Orthorhombic Sr4Sc2Ni2O9 from first principles

The starting structure is that of Ba4Sc2Cu2O9 (Fmmm), with Cu replaced by Ni, and Ba replaced by Sr.

Method
VASP relaxed the atoms and the lattice in PBE+U, with PBE PAW potentials (O, Sc_sv, Ni_pv, Sr_sv), a 520 eV cutoff, Gaussian smearing of 0.05 eV, U = 6.2 eV on Ni d and 4×4×4 k-points along the computed cell's own vectors. r2SCAN was run once at that geometry, with no U, from the same starting spins. The spins are collinear and spin–orbit coupling is left out, so no moment has an orbital part. An atom's moment is the part within a sphere round it, so the atoms' moments needn't add up to the cell's. In a test, such moments on V to Ni lay typically 0.2 to 0.4 μB from measured ordered moments. In a test, a search of spin orders like the one below ended with antiparallel spins for three in four known antiferromagnets, and with parallel ones for seven in eight ferromagnets.

Computing times, on virtual CPUs of a shared Intel Xeon server
Method | k-points | Work | Runs | Total CPU time
PBE+U (VASP) | 4×4×4 | 1 cell of 17 atoms, relaxed | 7 | 3.5 h
r2SCAN (VASP) | 4×4×4 | 1 cell of 17 atoms, fixed geometry | 1 | 64 min
A total includes any relaxation, mostly from another method's geometry, and further runs for band edges, spin states, other properties or references, whose cells and meshes can differ.

A machine-learned potential finds that the relaxed structure, once disturbed, distorts and gains about 12 meV per atom or more. The PBE+U formation energy is against the pure elements, each relaxed by the same method but with no U on Ni. It includes the fitted corrections of Wang et al. (2021) that the Materials Project uses: −0.687 eV for each O and −2.541 eV for each Ni. In a test on known compounds, such values lay typically 0.05 eV per atom from measured enthalpies, and over 0.18 in one case of ten. It doesn't show whether the crystal is stable against other compounds.

Structure
The crystal is orthorhombic (Fmmm). Its 17-atom cell in POSCAR format:
Sr4Sc2Ni2O9
1.0
0 4.1743 7.6857
4.0569 0 7.6857
4.0569 4.1743 0
O Sc Ni Sr
9 2 2 4
Direct
0.9154 0.3035 0.6965
0.3035 0.9154 0.0846
0.6965 0.0846 0.9154
0.0846 0.6965 0.3035
0.73 0.73 0.27
0.27 0.27 0.73
0.25 0.25 0.25
0.75 0.75 0.75
0.5 0.5 0.5
0.5 0 0
0 0.5 0.5
0.7218 0.2782 0.7218
0.2782 0.7218 0.2782
0.8948 0.3787 0.1052
0.3787 0.8948 0.6212
0.6212 0.1052 0.3787
0.1052 0.6212 0.8948

Spin moments in μB, in the same order of atoms:
PBE+U: 0.09 −0.09 0.09 −0.09 0.00 0.00 0.00 0.00 0.00 0.00 0.00 1.60 −1.60 0.00 0.00 0.00 0.00
r2SCAN: 0.15 −0.15 0.15 −0.15 0.00 0.00 0.00 0.00 0.00 0.00 0.00 1.38 −1.38 0.00 0.00 0.00 0.00

Results
Net spin moment of the 17-atom cell: PBE+U gives 0.00 μB, r2SCAN gives 0.00 μB
Formation energy: PBE+U gives −2.797 eV/atom
Volume: PBE+U gives 15.31 Å³ per atom

In PBE+U the state given has antiparallel spins that cancel, and a gap at the computed k-points. Its spins started with sizes of 3 μB on Ni. The crystal was first relaxed from a start with parallel spins, and one other pattern of signs was then tried at that geometry. That lay 72 meV per atom of Ni below the first state, so it was relaxed in its turn and is the one given. The first had parallel spins, with a net moment of 4.00 μB for this cell. An order that wasn't tried may lie lower. The relaxation kept the symmetry of the atoms and their starting spins. Any distortions of under 0.02 Å were then averaged out.